Relaxed structures: Mg3ZnAl3

In Mg3ZnAl3, one Al atom in 12 was replaced by Ga, Sn or Hg. All runs used one cell of 28 atoms, in which the atoms and the lattice relaxed.

Mg3ZnAl3 (P63/m), relaxed in PBEsol:
{"group": "P6_3/m", "cell": {"a": 7.903, "c": 4.698}, "sites": [["Al", "6h", 0.0539, 0.822, 0.25], ["Mg", "6h", 0.0966, 0.6261, 0.75], ["Zn", "2c", "1/3", "2/3", 0.25]]}

Ga substituting for Al in Mg3ZnAl3 (P63/m), 1 in 12, relaxed in r2SCAN:
28
Lattice="7.8951 -0.1409 0 -4.0694 6.9259 0 0 0 9.3712" pbc="T T T"
Al 6.289 0.215 1.17
Al 1.114 1.204 1.158
Zn 3.88 2.237 1.173
Mg -1.184 3.185 1.164
Mg 1.598 4.243 1.165
Al 4.306 5.194 1.155
Mg -0.757 6.164 1.212
Mg 4.598 0.643 3.514
Al -0.485 1.609 3.514
Mg 2.25 2.529 3.514
Mg 5.034 3.652 3.514
Zn 0.007 4.48 3.514
Al 2.692 5.589 3.514
Ga -2.457 6.599 3.514
Mg -0.757 6.164 5.816
Al 6.289 0.215 5.859
Al 1.114 1.204 5.87
Zn 3.88 2.237 5.856
Mg -1.184 3.185 5.864
Mg 1.598 4.243 5.863
Al 4.306 5.194 5.873
Mg 4.553 0.594 8.2
Al -0.503 1.594 8.2
Mg 2.22 2.535 8.2
Mg 4.997 3.582 8.2
Zn -0.07 4.561 8.2
Al 2.69 5.585 8.2
Al -2.458 6.554 8.2

Ga substituting for Al in Mg3ZnAl3 (P63/m), 1 in 12, relaxed in PBEsol:
28
Lattice="7.8784 -0.132 0 -4.0525 6.9441 0 0 0 9.3836" pbc="T T T"
Al 6.267 0.232 1.172
Al 1.119 1.21 1.163
Zn 3.877 2.241 1.174
Mg -1.177 3.205 1.165
Mg 1.605 4.254 1.169
Al 4.311 5.216 1.159
Mg -0.732 6.184 1.21
Mg 4.573 0.646 3.519
Al -0.486 1.616 3.519
Mg 2.243 2.546 3.519
Mg 5.023 3.656 3.519
Zn 0 4.504 3.519
Al 2.695 5.61 3.519
Ga -2.427 6.606 3.519
Mg -0.732 6.184 5.828
Al 6.267 0.232 5.866
Al 1.119 1.21 5.875
Zn 3.877 2.241 5.863
Mg -1.177 3.205 5.872
Mg 1.605 4.254 5.868
Al 4.311 5.216 5.878
Mg 4.531 0.603 8.211
Al -0.508 1.6 8.211
Mg 2.212 2.552 8.211
Mg 4.988 3.592 8.211
Zn -0.067 4.581 8.211
Al 2.684 5.604 8.211
Al -2.438 6.568 8.211

Sn substituting for Al in Mg3ZnAl3 (P63/m), 1 in 12, relaxed in r2SCAN:
28
Lattice="7.9981 -0.0534 0 -4.0456 6.8806 0 0 0 9.4251" pbc="T T T"
Al 1.088 1.241 1.129
Al 4.401 5.217 1.13
Mg -0.645 6.214 1.067
Al 6.396 0.292 1.183
Zn 3.972 2.291 1.179
Mg -1.167 3.223 1.179
Mg 1.666 4.264 1.166
Mg 4.676 0.63 3.534
Al -0.512 1.627 3.534
Mg 2.267 2.55 3.534
Mg 5.047 3.569 3.534
Zn 0.059 4.466 3.534
Al 2.756 5.581 3.534
Sn -2.257 6.451 3.534
Al 6.396 0.292 5.886
Al 1.088 1.241 5.94
Zn 3.972 2.291 5.89
Mg -1.167 3.223 5.889
Mg 1.666 4.264 5.903
Al 4.401 5.217 5.939
Mg -0.645 6.214 6.002
Mg 4.692 0.706 8.247
Al -0.503 1.634 8.247
Mg 2.299 2.537 8.247
Mg 5.105 3.649 8.247
Zn -0.004 4.525 8.247
Al 2.773 5.624 8.247
Al -2.484 6.55 8.247

Sn substituting for Al in Mg3ZnAl3 (P63/m), 1 in 12, relaxed in PBEsol:
28
Lattice="8.0227 -0.0407 0 -4.0472 6.8613 0 0 0 9.4405" pbc="T T T"
Al 1.095 1.245 1.133
Al 4.424 5.203 1.135
Mg -0.631 6.211 1.074
Al 6.41 0.31 1.187
Zn 3.991 2.285 1.18
Mg -1.168 3.233 1.185
Mg 1.673 4.258 1.167
Mg 4.681 0.623 3.54
Al -0.513 1.626 3.54
Mg 2.281 2.552 3.54
Mg 5.072 3.553 3.54
Zn 0.062 4.463 3.54
Al 2.782 5.572 3.54
Sn -2.257 6.429 3.54
Al 6.41 0.31 5.894
Al 1.095 1.245 5.948
Zn 3.991 2.285 5.901
Mg -1.168 3.233 5.896
Mg 1.673 4.258 5.913
Al 4.424 5.203 5.945
Mg -0.631 6.211 6.006
Mg 4.701 0.697 8.26
Al -0.508 1.64 8.26
Mg 2.314 2.544 8.26
Mg 5.131 3.634 8.26
Zn -0.004 4.525 8.26
Al 2.795 5.611 8.26
Al -2.47 6.529 8.26

Hg substituting for Al in Mg3ZnAl3 (P63/m), 1 in 12, relaxed in r2SCAN:
28
Lattice="7.9192 -0.071 0 -4.0211 6.8646 0 0 0 9.4661" pbc="T T T"
Al 1.088 1.218 1.146
Al 4.357 5.206 1.144
Al 6.302 0.284 1.187
Zn 3.932 2.266 1.182
Mg -1.157 3.194 1.172
Mg 1.652 4.242 1.181
Mg -0.681 6.169 1.157
Mg 4.624 0.642 3.55
Al -0.504 1.621 3.55
Mg 2.256 2.518 3.55
Mg 5.032 3.619 3.55
Zn 0.047 4.451 3.55
Al 2.738 5.575 3.55
Hg -2.239 6.482 3.55
Al 6.302 0.284 5.912
Zn 3.932 2.266 5.918
Mg -1.157 3.194 5.928
Mg 1.652 4.242 5.918
Mg -0.681 6.169 5.942
Al 1.088 1.218 5.954
Al 4.357 5.206 5.955
Mg 4.589 0.649 8.283
Al -0.508 1.599 8.283
Mg 2.238 2.535 8.283
Mg 5.036 3.611 8.283
Zn -0.035 4.541 8.283
Al 2.742 5.598 8.283
Al -2.428 6.51 8.283

Hg substituting for Al in Mg3ZnAl3 (P63/m), 1 in 12, relaxed in PBEsol:
28
Lattice="7.9181 -0.0575 0 -4.0089 6.8585 0 0 0 9.482" pbc="T T T"
Al 6.293 0.301 1.191
Al 1.097 1.221 1.153
Zn 3.938 2.269 1.186
Mg -1.151 3.204 1.179
Mg 1.66 4.24 1.184
Al 4.371 5.211 1.151
Mg -0.66 6.171 1.165
Mg 4.608 0.645 3.556
Al -0.505 1.62 3.556
Mg 2.256 2.529 3.556
Mg 5.042 3.618 3.556
Zn 0.048 4.459 3.556
Al 2.749 5.58 3.556
Hg -2.24 6.477 3.556
Al 6.293 0.301 5.921
Zn 3.938 2.269 5.926
Mg -1.151 3.204 5.933
Mg 1.66 4.24 5.928
Mg -0.66 6.171 5.946
Al 1.097 1.221 5.959
Al 4.371 5.211 5.961
Mg 4.578 0.648 8.297
Al -0.509 1.606 8.297
Mg 2.244 2.546 8.297
Mg 5.045 3.609 8.297
Zn -0.028 4.545 8.297
Al 2.748 5.598 8.297
Al -2.404 6.502 8.297
